Relaxed structures: MgCdSn2As4

In MgCdSn2As4, one Cd atom in 8 was replaced by Zn or Au. All runs used one cell of 64 atoms, in which the atoms and the lattice relaxed.

MgCdSn2As4 (I-4), relaxed in HSE06 (VASP):
{"group": "I-4", "cell": {"a": 6.114, "c": 11.949}, "sites": [["As", "8g", 0.2462, 0.2534, 0.3766], ["Cd", "2d", 0, 0.5, 0.75], ["Mg", "2a", 0, 0, 0], ["Sn", "2b", 0, 0, 0.5], ["Sn", "2c", 0, 0.5, 0.25]]}

Zn substituting for Cd in MgCdSn2As4 (I-4), 1 in 8, relaxed in r2SCAN (our DFT code):
{"group": "I-4", "cell": {"a": 12.195, "c": 23.92}, "sites": [["As", "8g", 0.1192, 0.3807, 0.6903], ["As", "8g", 0.1227, 0.3755, 0.937], ["As", "8g", 0.1229, 0.8753, 0.9364], ["As", "8g", 0.1231, 0.3762, 0.4363], ["As", "8g", 0.1232, 0.1251, 0.5636], ["As", "8g", 0.1254, 0.1267, 0.8133], ["As", "8g", 0.1264, 0.8734, 0.6864], ["As", "8g", 0.1281, 0.6284, 0.3128], ["Cd", "2c", 0, 0.5, 0.25], ["Cd", "4e", 0, 0, 0.2504], ["Cd", "8g", 0.2495, 0.7498, 0.0002], ["Mg", "8g", 0.0009, 0.7504, 0.3749], ["Mg", "8g", 0.001, 0.7479, 0.8739], ["Sn", "2a", 0, 0, 0], ["Sn", "2b", 0, 0, 0.5], ["Sn", "4f", 0, 0.5, 0.0002], ["Sn", "8g", 0.0002, 0.2497, 0.1252], ["Sn", "8g", 0.0003, 0.7472, 0.6257], ["Sn", "8g", 0.2472, 0.7474, 0.7496], ["Zn", "2d", 0, 0.5, 0.75]]}

Zn substituting for Cd in MgCdSn2As4 (I-4), 1 in 8, relaxed in PBEsol (our DFT code):
{"group": "I-4", "cell": {"a": 12.148, "c": 23.87}, "sites": [["As", "8g", 0.1186, 0.3814, 0.6906], ["As", "8g", 0.1233, 0.3744, 0.9372], ["As", "8g", 0.1236, 0.8744, 0.9367], ["As", "8g", 0.1238, 0.3753, 0.4366], ["As", "8g", 0.1241, 0.1258, 0.5633], ["As", "8g", 0.1245, 0.1261, 0.8131], ["As", "8g", 0.1256, 0.1258, 0.3134], ["As", "8g", 0.1272, 0.6277, 0.3125], ["Cd", "2c", 0, 0.5, 0.25], ["Cd", "4e", 0, 0, 0.2504], ["Cd", "8g", 0.2495, 0.7498, 0.0002], ["Mg", "8g", 0.0009, 0.7503, 0.3749], ["Mg", "8g", 0.0013, 0.7478, 0.8738], ["Sn", "2a", 0, 0, 0], ["Sn", "2b", 0, 0, 0.5], ["Sn", "4f", 0, 0.5, 0.0002], ["Sn", "8g", 0.0002, 0.2497, 0.1252], ["Sn", "8g", 0.0003, 0.7472, 0.6257], ["Sn", "8g", 0.2473, 0.7474, 0.7496], ["Zn", "2d", 0, 0.5, 0.75]]}

Zn substituting for Cd in MgCdSn2As4 (I-4), 1 in 8, relaxed in HSE06 (VASP):
{"group": "I-4", "cell": {"a": 12.191, "c": 23.887}, "sites": [["As", "8g", 0.1198, 0.3794, 0.69], ["As", "8g", 0.1226, 0.1249, 0.5636], ["As", "8g", 0.1227, 0.3761, 0.9369], ["As", "8g", 0.1228, 0.876, 0.9364], ["As", "8g", 0.1231, 0.3769, 0.4363], ["As", "8g", 0.1261, 0.1269, 0.8133], ["As", "8g", 0.1265, 0.8729, 0.6864], ["As", "8g", 0.1283, 0.3714, 0.1871], ["Cd", "2c", 0, 0.5, 0.25], ["Cd", "4e", 0, 0, 0.2503], ["Cd", "8g", 0.2495, 0.7498, 0.0001], ["Mg", "8g", 0.0008, 0.7503, 0.3749], ["Mg", "8g", 0.001, 0.748, 0.8739], ["Sn", "2a", 0, 0, 0], ["Sn", "2b", 0, 0, 0.5], ["Sn", "4f", 0, 0.5, 0.0002], ["Sn", "8g", 0.0002, 0.2496, 0.1252], ["Sn", "8g", 0.0003, 0.7475, 0.6257], ["Sn", "8g", 0.2475, 0.7477, 0.7497], ["Zn", "2d", 0, 0.5, 0.75]]}

Au substituting for Cd in MgCdSn2As4 (I-4), 1 in 8, relaxed in r2SCAN (our DFT code):
{"group": "I-4", "cell": {"a": 12.216, "c": 23.909}, "sites": [["As", "8g", 0.1211, 0.6223, 0.8102], ["As", "8g", 0.1231, 0.8752, 0.9365], ["As", "8g", 0.1234, 0.3764, 0.9365], ["As", "8g", 0.1236, 0.3763, 0.4368], ["As", "8g", 0.1237, 0.124, 0.5634], ["As", "8g", 0.1262, 0.6271, 0.3132], ["As", "8g", 0.1263, 0.8737, 0.1869], ["As", "8g", 0.1263, 0.8731, 0.6866], ["Au", "2d", 0, 0.5, 0.75], ["Cd", "2c", 0, 0.5, 0.25], ["Cd", "4e", 0, 0, 0.2503], ["Cd", "8g", 0.2496, 0.7499, 0.5], ["Mg", "8g", 0.0002, 0.2515, 0.8739], ["Mg", "8g", 0.0004, 0.2496, 0.3751], ["Sn", "2a", 0, 0, 0], ["Sn", "2b", 0, 0, 0.5], ["Sn", "4f", 0, 0.5, 0.5002], ["Sn", "8g", 0.0003, 0.25, 0.125], ["Sn", "8g", 0.0014, 0.2519, 0.626], ["Sn", "8g", 0.2489, 0.7489, 0.7502]]}

Au substituting for Cd in MgCdSn2As4 (I-4), 1 in 8, relaxed in PBEsol (our DFT code):
{"group": "I-4", "cell": {"a": 12.166, "c": 23.869}, "sites": [["As", "8g", 0.1198, 0.6215, 0.81], ["As", "8g", 0.1238, 0.8744, 0.9368], ["As", "8g", 0.1239, 0.3754, 0.9367], ["As", "8g", 0.1242, 0.3753, 0.4372], ["As", "8g", 0.1245, 0.8753, 0.437], ["As", "8g", 0.1253, 0.6265, 0.3129], ["As", "8g", 0.1254, 0.1257, 0.8128], ["As", "8g", 0.1255, 0.8738, 0.6869], ["Au", "2d", 0, 0.5, 0.75], ["Cd", "2c", 0, 0.5, 0.25], ["Cd", "4e", 0, 0, 0.2503], ["Cd", "8g", 0.2495, 0.7497, 0.5], ["Mg", "8g", 0.0002, 0.7486, 0.8739], ["Mg", "8g", 0.0004, 0.2495, 0.3751], ["Sn", "2a", 0, 0, 0], ["Sn", "2b", 0, 0, 0.5], ["Sn", "4f", 0, 0.5, 0.5002], ["Sn", "8g", 0.0003, 0.2502, 0.125], ["Sn", "8g", 0.0018, 0.2521, 0.6259], ["Sn", "8g", 0.2486, 0.7487, 0.7503]]}

Au substituting for Cd in MgCdSn2As4 (I-4), 1 in 8, relaxed in HSE06 (VASP):
{"group": "I-4", "cell": {"a": 12.224, "c": 23.818}, "sites": [["As", "8g", 0.1228, 0.1243, 0.5635], ["As", "8g", 0.1228, 0.6228, 0.8094], ["As", "8g", 0.1229, 0.6234, 0.0631], ["As", "8g", 0.1229, 0.8756, 0.9364], ["As", "8g", 0.1229, 0.6232, 0.5638], ["As", "8g", 0.1263, 0.8728, 0.1867], ["As", "8g", 0.1265, 0.627, 0.3134], ["As", "8g", 0.1267, 0.8731, 0.6865], ["Au", "2d", 0, 0.5, 0.75], ["Cd", "2c", 0, 0.5, 0.25], ["Cd", "4e", 0, 0, 0.2501], ["Cd", "8g", 0.2496, 0.7498, 0.5002], ["Mg", "8g", 0.0001, 0.2496, 0.3754], ["Mg", "8g", 0.0002, 0.748, 0.8734], ["Sn", "2a", 0, 0, 0], ["Sn", "2b", 0, 0, 0.5], ["Sn", "4f", 0, 0.5, 0.5004], ["Sn", "8g", 0.0005, 0.2501, 0.1249], ["Sn", "8g", 0.0012, 0.2519, 0.6264], ["Sn", "8g", 0.2497, 0.7498, 0.75]]}
